Relaxed structures: MnAu2Ga

One point defect at a time was put into MnAu2Ga: Ga vacancy; Mn-on-Au antisite. The perfect cell has 32 atoms. Its lattice was held, and the atoms relaxed.

A neutral Ga vacancy in MnAu2Ga (Fm-3m), 32-atom cell, spin-polarized, relaxed in r2SCAN:
{"group": "Fm-3m", "cell": {"a": 12.815}, "sites": [["Au", "32f", 0.1214, 0.1214, 0.3786], ["Au", "32f", 0.125, 0.125, 0.125], ["Ga", "4a", 0, 0, 0], ["Ga", "24d", 0, 0.25, 0.25], ["Mn", "8c", 0.25, 0.25, 0.25], ["Mn", "24e", 0, 0, 0.2509]]}

A neutral Ga vacancy in MnAu2Ga (Fm-3m), 32-atom cell, spin-polarized, relaxed in PBEsol:
{"group": "Fm-3m", "cell": {"a": 12.641}, "sites": [["Au", "32f", 0.1199, 0.1199, 0.3801], ["Au", "32f", 0.1255, 0.1255, 0.1255], ["Ga", "4a", 0, 0, 0], ["Ga", "24d", 0, 0.25, 0.25], ["Mn", "8c", 0.25, 0.25, 0.25], ["Mn", "24e", 0, 0, 0.2491]]}

A neutral Ga vacancy in MnAu2Ga (Fm-3m), 32-atom cell, spin-polarized, relaxed in r2SCAN+rVV10:
{"group": "Fm-3m", "cell": {"a": 12.743}, "sites": [["Au", "32f", 0.1209, 0.1209, 0.3791], ["Au", "32f", 0.1251, 0.1251, 0.1251], ["Ga", "4a", 0, 0, 0], ["Ga", "24d", 0, 0.25, 0.25], ["Mn", "8c", 0.25, 0.25, 0.25], ["Mn", "24e", 0, 0, 0.2504]]}

A neutral Mn-on-Au antisite in MnAu2Ga (Fm-3m), 32-atom cell, spin-polarized, relaxed in r2SCAN:
{"group": "F-43m", "cell": {"a": 12.815}, "sites": [["Au", "4b", 0, 0, 0.5], ["Au", "4c", 0.25, 0.25, 0.25], ["Au", "4d", 0.25, 0.25, 0.75], ["Au", "24f", 0, 0, 0.2344], ["Au", "24g", 0, 0.25, 0.75], ["Ga", "16e", 0.1219, 0.1219, 0.3781], ["Ga", "16e", 0.1276, 0.1276, 0.8724], ["Mn", "4a", 0, 0, 0], ["Mn", "16e", 0.1231, 0.1231, 0.6231], ["Mn", "16e", 0.1296, 0.1296, 0.1296]]}

A neutral Mn-on-Au antisite in MnAu2Ga (Fm-3m), 32-atom cell, spin-polarized, relaxed in PBEsol:
{"group": "F-43m", "cell": {"a": 12.641}, "sites": [["Au", "4b", 0, 0, 0.5], ["Au", "4c", 0.25, 0.25, 0.25], ["Au", "4d", 0.25, 0.25, 0.75], ["Au", "24f", 0, 0, 0.2447], ["Au", "24g", 0.002, 0.25, 0.75], ["Ga", "16e", 0.1203, 0.1203, 0.8797], ["Ga", "16e", 0.1247, 0.1247, 0.3753], ["Mn", "4a", 0, 0, 0], ["Mn", "16e", 0.1243, 0.1243, 0.6243], ["Mn", "16e", 0.1254, 0.1254, 0.1254]]}

A neutral Mn-on-Au antisite in MnAu2Ga (Fm-3m), 32-atom cell, spin-polarized, relaxed in r2SCAN+rVV10:
{"group": "F-43m", "cell": {"a": 12.743}, "sites": [["Au", "4b", 0, 0, 0.5], ["Au", "4c", 0.25, 0.25, 0.25], ["Au", "4d", 0.25, 0.25, 0.75], ["Au", "24f", 0, 0, 0.2359], ["Au", "24g", 0.0002, 0.25, 0.75], ["Ga", "16e", 0.1222, 0.1222, 0.3778], ["Ga", "16e", 0.1271, 0.1271, 0.8729], ["Mn", "4a", 0, 0, 0], ["Mn", "16e", 0.1232, 0.1232, 0.6232], ["Mn", "16e", 0.1292, 0.1292, 0.1292]]}
